Tetragonal Na4SeO5 from first principles

This crystal was modelled from Ag4TeO5 (I4) by replacing Ag by Na, then replacing Te by Se.

Our DFT code relaxed the cell in HSE06, with our DFT code's soft PAW datasets, plane waves to 420 eV, Gaussian smearing of 0.02 eV. That geometry also served for mBJ (VASP). A copy was also relaxed with r2SCAN (our DFT code) and the machine-learned potential MACE-MPA-0.

Computing times, on virtual CPUs of a shared AMD EPYC server
Method | k-points | One run
HSE06 (our DFT code) | 7×7×7 | 79 s on 6 CPUs
HSE06 (VASP) | 3×3×3 | not given
r2SCAN (our DFT code) | 7×7×7 | 82 s on 1 CPU
mBJ (VASP) | 7×7×7 | not given
DSH (our DFT code) | 4×4×4 | 2 min on 1 CPU
HSE06+BSE (VASP) | 7×7×7 | not given
MACE-MPA-0 | n/a | under 1 s on 1 CPU
One run is the wall time to compute the 10-atom cell from scratch, at fixed geometry with those k-points, plus any analysis of its bands, orbitals and charges, which differs between methods. One run of DSH (our DFT code) leaves out the run for its permittivity. Semilocal runs correct the energies, forces and stresses of HSE06 (VASP) for a coarse k-mesh, and a single run's time leaves them out. The time of a method with +BSE in its name includes its semilocal bands and screening, but not the run whose gap it borrows.

data_Na4SeO5
_symmetry_space_group_name_H-M 'I4'
_symmetry_Int_Tables_number 79
_cell_length_a 7.131
_cell_length_b 7.131
_cell_length_c 4.895
_cell_angle_alpha 90
_cell_angle_beta 90
_cell_angle_gamma 90
loop_
_atom_site_label
_atom_site_fract_x
_atom_site_fract_y
_atom_site_fract_z
O1 0 0 0.1385
O2 0.4309 0.2665 0.0492
Na1 0.1041 0.2935 0.0258
Se1 0 0 0.4831

Na has 6 O at 2.28 to 2.82 Å; Se has 5 O at 1.69 to 1.77 Å.

At 0 K, PBEsol in our DFT code finds no imaginary vibration at the zone centre.

Property | HSE06 | r2SCAN | MACE-MPA-0 | mBJ
Band gap (eV) | 3.42 | 2.08 | n/a | 4.29
Formation energy (eV/atom) | −1.349 | −1.475 | −1.470 | n/a
Volume per atom (Å³) | 12.44 | 12.16 | 13.33 | n/a
Bulk modulus (GPa) | n/a | n/a | 36 | n/a
Harmonic-mean electron mass (m_e) | 0.512 | 0.561 | n/a | 1.095
Shear modulus (GPa) | n/a | n/a | 22 | n/a

In HSE06 the gap is indirect. The hybrid DSH in our DFT code disagrees on the band gap, giving 6.01 eV. Excitons were added by the Bethe-Salpeter equation (HSE06+BSE, in VASP), on r2SCAN bands moved rigidly to the gap of HSE06. In tests, such excitons' binding energies lay 10 to 90% above those of published calculations. The ions are held still. In a polar crystal their screening weakens the real binding, at times severalfold if it is well under 1 eV. HSE06's gap is often 1 to 3 eV too narrow in a wide-gap crystal, and about 1 eV in a thin film, which puts the excitons too low by as much, and an index up to 15% too high. In HSE06+BSE, the lowest direct exciton's binding energy is 2.32 eV and the lowest bright exciton's energy is 2.58 eV. The binding energy counts from the smallest direct gap, and that exciton is dark or weak.